Relaxed structures: Rh2CuSi

In Rh2CuSi, every Rh atom was replaced by Ag, Pt or Au. Each began in the structure of Rh2CuSi, and the atoms and the lattice relaxed within its symmetry.

Rh2CuSi (P4/mmm), relaxed in vdW-DF3-opt1 (Quantum ESPRESSO):
{"group": "P4/mmm", "cell": {"a": 2.883, "c": 6.08}, "sites": [["Cu", "1c", 0.5, 0.5, 0], ["Rh", "2g", 0, 0, 0.2706], ["Si", "1d", 0.5, 0.5, 0.5]]}

Ag2CuSi (P4/mmm), unstable to distortion according to a learned potential, relaxed in PBEsol (our DFT code):
{"group": "P4/mmm", "cell": {"a": 3.277, "c": 5.552}, "sites": [["Ag", "2g", 0, 0, 0.2468], ["Cu", "1c", 0.5, 0.5, 0], ["Si", "1d", 0.5, 0.5, 0.5]]}

Ag2CuSi (P4/mmm), unstable to distortion according to a learned potential, relaxed in vdW-DF3-opt1 (Quantum ESPRESSO):
{"group": "P4/mmm", "cell": {"a": 3.299, "c": 5.581}, "sites": [["Ag", "2g", 0, 0, 0.2459], ["Cu", "1c", 0.5, 0.5, 0], ["Si", "1d", 0.5, 0.5, 0.5]]}

Pt2CuSi (P4/mmm), relaxed in PBEsol (our DFT code):
{"group": "P4/mmm", "cell": {"a": 2.841, "c": 6.708}, "sites": [["Cu", "1c", 0.5, 0.5, 0], ["Pt", "2g", 0, 0, 0.2725], ["Si", "1d", 0.5, 0.5, 0.5]]}

Pt2CuSi (P4/mmm), relaxed in vdW-DF3-opt1 (Quantum ESPRESSO):
{"group": "P4/mmm", "cell": {"a": 2.858, "c": 6.708}, "sites": [["Cu", "1c", 0.5, 0.5, 0], ["Pt", "2g", 0, 0, 0.2716], ["Si", "1d", 0.5, 0.5, 0.5]]}

Au2CuSi (P4/mmm), unstable to distortion according to a learned potential, relaxed in PBEsol (our DFT code):
{"group": "P4/mmm", "cell": {"a": 3.295, "c": 5.559}, "sites": [["Au", "2g", 0, 0, 0.2475], ["Cu", "1c", 0.5, 0.5, 0], ["Si", "1d", 0.5, 0.5, 0.5]]}

Au2CuSi (P4/mmm), unstable to distortion according to a learned potential, relaxed in vdW-DF3-opt1 (Quantum ESPRESSO):
{"group": "P4/mmm", "cell": {"a": 3.314, "c": 5.594}, "sites": [["Au", "2g", 0, 0, 0.2467], ["Cu", "1c", 0.5, 0.5, 0], ["Si", "1d", 0.5, 0.5, 0.5]]}

Pt2CuSi (P4/mmm), held on the lattice of Rh2CuSi, relaxed in r2SCAN (our DFT code):
{"group": "P4/mmm", "cell": {"a": 2.876, "c": 6.095}, "sites": [["Cu", "1c", 0.5, 0.5, 0], ["Pt", "2g", 0, 0, 0.2679], ["Si", "1d", 0.5, 0.5, 0.5]]}

Pt2CuSi (P4/mmm), held on the lattice of Rh2CuSi, relaxed in PBEsol (our DFT code):
{"group": "P4/mmm", "cell": {"a": 2.87, "c": 6.063}, "sites": [["Cu", "1c", 0.5, 0.5, 0], ["Pt", "2g", 0, 0, 0.2658], ["Si", "1d", 0.5, 0.5, 0.5]]}

Pt2CuSi (P4/mmm), held on the lattice of Rh2CuSi, relaxed in vdW-DF3-opt1 (Quantum ESPRESSO):
{"group": "P4/mmm", "cell": {"a": 2.883, "c": 6.08}, "sites": [["Cu", "1c", 0.5, 0.5, 0], ["Pt", "2g", 0, 0, 0.2652], ["Si", "1d", 0.5, 0.5, 0.5]]}
